Relaxed structures: CdMnSe2

Films of CdMnSe2 with (11-20) faces were cut to different thicknesses. Each has the bulk's composition, and bare surfaces. Indices refer to the conventional cell of the ordered crystal (R3m). On the cubic axes of the simpler crystal in which Mn and Cd aren't told apart, (11-20) is of the type {110}. The in-plane lattice was held at the bulk's, and all atoms relaxed.

The (11-20) surface of CdMnSe2 (R3m), 4.3 Å film, spin-polarized, relaxed in PBE (VASP):
8
Lattice="7.3781 0.0002 0 -2.4988 7.0044 0 0 0 15.1426" pbc="T T F"
Se 5.87 0.987 6.236
Se 1.094 4.543 6.385
Cd -1.083 3.369 7.255
Mn 1.408 6.861 7.252
Mn 2.658 3.358 7.891
Cd -2.332 6.872 7.888
Se 2.344 1.041 8.758
Se 4.62 4.489 8.907

The (11-20) surface of CdMnSe2 (R3m), 6.4 Å film, spin-polarized, relaxed in PBE (VASP):
12
Lattice="7.3781 0.0002 0 -2.4988 7.0044 0 0 0 17.2852" pbc="T T F"
Se 6.051 0.819 6.29
Se 1.273 4.471 6.438
Cd -1.035 3.343 6.875
Mn 1.359 6.899 6.949
Cd 7.157 0.116 8.643
Se 2.362 1.03 8.643
Mn 2.253 3.643 8.643
Se 4.678 4.423 8.643
Mn 1.359 6.899 10.336
Cd -1.035 3.343 10.411
Se 1.273 4.471 10.848
Se 6.051 0.819 10.995

The (11-20) surface of CdMnSe2 (R3m), 8.6 Å film, spin-polarized, relaxed in PBE (VASP):
16
Lattice="7.3781 0.0002 0 -2.4988 7.0044 0 0 0 19.4277" pbc="T T F"
Se 6.034 0.842 6.214
Se 1.262 4.463 6.432
Cd -1.008 3.308 7.011
Mn 1.458 6.848 7.117
Cd 7.278 0.061 8.419
Mn 2.312 3.589 8.542
Se 2.41 1.005 8.729
Se 4.71 4.401 8.743
Se 5.96 0.899 10.685
Se 1.161 4.507 10.699
Mn 3.561 0.087 10.885
Cd 6.028 3.563 11.008
Mn 2.707 3.346 12.31
Cd -2.257 6.81 12.416
Se 2.512 0.961 12.996
Se 4.785 4.345 13.214
